Gd4CoIn (F-43m)

The starting structure is that of MgNd4Ru (F-43m), with Nd replaced by Gd, Mg replaced by In, and Ru replaced by Co.

VASP relaxed the atoms and the lattice in PBE+U, with PBE PAW potentials (Co, In_d, Gd), a 520 eV cutoff, Gaussian smearing of 0.1 eV, U = 6 eV on Gd f and 4×4×4 k-points along the computed cell's own vectors. The spins are collinear and spin–orbit coupling is left out, so no moment has an orbital part. An atom's moment is the part within a sphere round it, so the atoms' moments needn't add up to the cell's. In a test, such moments on V to Ni lay typically 0.2 to 0.4 μB from measured ordered moments.

Computing times, on virtual CPUs of a shared Intel Xeon server
Method | k-points | Work | Runs | Total CPU time
PBE+U (VASP) | 4×4×4 | 1 cell of 24 atoms, relaxed | 3 | 57 h
A total includes any relaxation, mostly from another method's geometry, and further runs for band edges, spin states, other properties or references, whose cells and meshes can differ.

The PBE+U formation energy is against the pure elements, each relaxed by the same method, and has no fitted corrections. In a test on known compounds, such values lay typically 0.05 eV per atom from measured enthalpies, and over 0.18 in one case of ten. It doesn't show whether the crystal is stable against other compounds.

The crystal is cubic, F-43m (No. 216), with a = 13.703 Å. These and the sites are of the conventional cell, and the computed one has 24 atoms.

Element | Site | Position | Spin moment in PBE+U (μB)
Co | 16e | 0.1401, 0.1401, 0.1401 | −0.61
In | 16e | 0.0817, 0.0817, 0.5817 | −0.02
Gd | 24f | 0, 0, 0.1903 | 7.00
Gd | 24g | 0.0604, 1/4, 3/4 | 7.04
Gd | 16e | 0.1536, 0.1536, 0.3464 | 7.03

Net spin moment of the 24-atom cell: PBE+U gives 118.05 μB
Formation energy: PBE+U gives −0.249 eV/atom
Volume: PBE+U gives 26.80 Å³ per atom

In PBE+U the state given has antiparallel spins that don't cancel, and no gap or one of under 0.1 eV. Its spins started with sizes of 2.5 μB on Co and 7 μB on Gd. The crystal was first relaxed from a start with the spin of Gd opposed to those of the 3d metals, and one other pattern of signs was then tried at that geometry. That ended with much the same moments as the first. An order that wasn't tried may lie lower. The relaxation kept the symmetry of the atoms and their starting spins. Any distortions of under 0.02 Å were then averaged out.